Computed properties of Ir8Si3Ge (Pm)

This crystal was derived from Ir2Si (Pnma) by replacing 25% of the Si by Ge in an ordered pattern.

Our DFT code relaxed the cell in r2SCAN, with our DFT code's soft PAW datasets, plane waves to 500 eV, Gaussian smearing of 0.1 eV. That geometry also served for the hybrid HSEsol+SOC (our DFT code). A copy was also relaxed with the hybrid HSE06 (our DFT code).

Computing times, on virtual CPUs of a shared AMD EPYC server
Method | k-points | One run
r2SCAN (our DFT code) | 6×8×5 | 3.1 min on 1 CPU
r2SCAN (VASP) | 6×8×5 | not given
r2SCAN+SOC (our DFT code) | 6×8×5 | 2.3 min on 4 CPUs
HSEsol+SOC (our DFT code) | 6×8×5 | 9.5 min on 16 CPUs
HSE06 (our DFT code) | 6×8×5 | 1.8 min on 8 CPUs
One run is the wall time to compute the 12-atom cell from scratch, at fixed geometry with those k-points, plus any analysis of its bands, orbitals and charges, which differs between methods.

HSE06 tends to make a metal's bands too wide and its moments too large, so a GGA is often nearer to measurement. HSEsol+SOC tends to make a metal's bands too wide and its moments too large, so a GGA is often nearer to measurement. HSEsol is HSE06's screened hybrid on PBEsol in place of PBE. The density of states is a broadened average over interpolated bands, and can be 20% or more from the value at the Fermi level itself.

The crystal is monoclinic (Pm). Its primitive cell in POSCAR format:
Ir8Si3Ge
1.0
5.313 0 -0.0002
0 4.0021 0
-0.0003 0 7.7053
Ge Si Ir
1 3 8
Direct
0.7064 0.25 0.3977
0.295 0.75 0.6008
0.7929 0.75 0.8999
0.2068 0.25 0.1016
0.5216 0.25 0.7041
0.4712 0.75 0.297
0.9761 0.75 0.1975
0.025 0.25 0.8006
0.658 0.25 0.0671
0.3376 0.75 0.925
0.8439 0.75 0.5817
0.1654 0.25 0.4271

Property | Method and value
Formation energy (eV/atom) | r2SCAN gives −0.384, HSE06 gives −0.523
Volume per atom (Å³) | r2SCAN gives 13.65, HSE06 gives 13.48
Density of states within 0.4 eV of E_F (states/eV per atom) | r2SCAN gives 0.47, HSE06 gives 0.33, HSEsol+SOC gives 0.36

It has no band gap in r2SCAN, and the states at the Fermi level are mainly Ir d. It has none in HSEsol+SOC or HSE06 either.

At 0 K, the machine-learned potential MACE-MPA-0 finds no imaginary vibration in a supercell of 48 atoms. Its r2SCAN energy of mixing from Ir2Si and Ir2Ge in the Pnma structure is +3 meV/atom.